Orthorhombic In4Al2N3P3 from first principles

This crystal was modelled from Ga4Al2N3P3 (C222; itself made from GaP by substitution) by replacing Ga by In.

Method
We optimised the atoms and lattice with plane-wave r2SCAN in our DFT code, keeping the symmetry. For comparison we relaxed it with PBEsol (our DFT code) and the machine-learned potential MACE-MPA-0.

Computing times, on virtual CPUs of a shared AMD EPYC server
Method | k-points | One run
r2SCAN (our DFT code) | 6×6×6 | 2.3 min on 1 CPU
r2SCAN (VASP) | 6×6×6 | not given
PBEsol (our DFT code) | 6×6×6 | 87 s on 1 CPU
TM (VASP) | 6×6×6 | not given
r2SCAN+rVV10 (our DFT code) | 6×6×6 | 71 s on 1 CPU
Hartree-Fock (our DFT code) | 4×4×3 | 1.9 min on 2 CPUs
MACE-MPA-0 | n/a | under 1 s on 1 CPU
One run is the wall time to compute the 12-atom cell from scratch, at fixed geometry with those k-points, plus any analysis of its bands, orbitals and charges, which differs between methods.

The formation energy's elemental references include orthorhombic P. The hardness isn't simulated, but is estimated as 0.151 times the shear modulus, by Teter's empirical rule. In tests on known covalent crystals, that was typically within 20% of the measured hardness, and at times 50% off. It leaves out the hardening of real samples by alloying, dopants and other defects.

Structure
Orthorhombic, C222 (No. 21), with a = 5.244 Å, b = 15.937 Å, c = 5.238 Å
N 4g (0, 0.3164, 0), 2a (0, 0, 0)
Al 4k (1/4, 3/4, 0.191)
P 4h (0, 0.1802, 1/2), 2c (0, 1/2, 1/2)
In 8l (0.247, 0.0894, 0.211)

Properties
Property | r2SCAN | PBEsol | MACE-MPA-0
Formation energy (eV/atom) | −0.324 | −0.205 | −0.251
Volume per atom (Å³) | 18.24 | 18.09 | 18.28
Bulk modulus (GPa) | n/a | 101 | 97
Vickers hardness estimate (GPa) | n/a | 6.3 | 5.0
Shear modulus (GPa) | n/a | 42 | 33

It has no band gap in r2SCAN. Hartree-Fock typically makes a semiconductor's gap 5.9 eV too wide. Hartree-Fock in our DFT code disagrees on the band gap, giving 5.49 eV.

Stability
At 0 K, r2SCAN finds no imaginary vibration at the zone centre.